Computed properties of Pb4S2SeTe (R-3m)

The starting structure is that of PbS (Fm-3m), with 1/4 of the S replaced by Te and 1/4 of the S replaced by Se in one ordered arrangement.

Method
The geometry is from HSE06 (our DFT code, 420 eV cutoff) under symmetry constraints. Values from r2SCAN (our DFT code) and the machine-learned potential MACE-MPA-0 follow a separate relaxation.

Computing times, on virtual CPUs of a shared AMD EPYC server
Method | k-points | One run
HSE06 (our DFT code) | 6×6×6 | 42 s on 8 CPUs
r2SCAN (our DFT code) | 6×6×6 | 67 s on 1 CPU
r2SCAN+rVV10 (our DFT code) | 6×6×6 | 37 s on 1 CPU
HSE12 (our DFT code) | 4×4×4 | 56 s on 2 CPUs
MACE-MPA-0 | n/a | under 1 s on 1 CPU
One run is the wall time to compute the 8-atom cell from scratch, at fixed geometry with those k-points, plus any analysis of its bands, orbitals and charges, which differs between methods. Semilocal runs correct the energies, forces and stresses of HSE12 (our DFT code) for a coarse k-mesh, and a single run's time leaves them out.

Spin-orbit coupling is left out of the properties listed below, though the crystal holds Pb and Te. The formation energy's elemental references include the S8 molecule.

Structure
The crystal is trigonal (R-3m). Its primitive cell in extended XYZ format, in Å:
8
Lattice="2.1749 3.767 0 -2.1749 3.767 0 0 -2.5114 14.2152" pbc="T T T"
S 0 5.023 3.655
S 0 0 10.56
Se 0 2.511 7.108
Te 0 0 0
Pb 0 5.023 8.898
Pb 0 0 5.317
Pb 0 2.511 2.009
Pb 0 2.511 12.207

Stability
The polar vibrations of monochalcogenides of Ge, Sn or Pb are sensitive to the pseudopotential, the basis and, with a narrow gap or none, the k-mesh. Under one functional, two programs can differ on them by tens of cm⁻¹, and even on whether the cell is stable, so a difference between methods needn't come from the functional. At 0 K, PBEsol in our DFT code finds no imaginary vibration at the zone centre.

Properties
Band gap (eV): HSE06 gives 0.90, r2SCAN gives 0.78
Formation energy (eV/atom): HSE06 gives −0.539, r2SCAN gives −0.629, MACE-MPA-0 gives −0.512
Volume per atom (Å³): HSE06 gives 29.12, r2SCAN gives 29.25, MACE-MPA-0 gives 29.96
Bulk modulus (GPa): MACE-MPA-0 gives 44
Shear modulus (GPa): MACE-MPA-0 gives 22

In HSE06 the gap is nearly direct. PBEsol in our DFT code disagrees on the band gap, giving 0.30 eV. SOGGA typically makes a semiconductor's gap 1.2 eV too narrow. SOGGA in the program VASP disagrees on the band gap, giving 0.36 eV.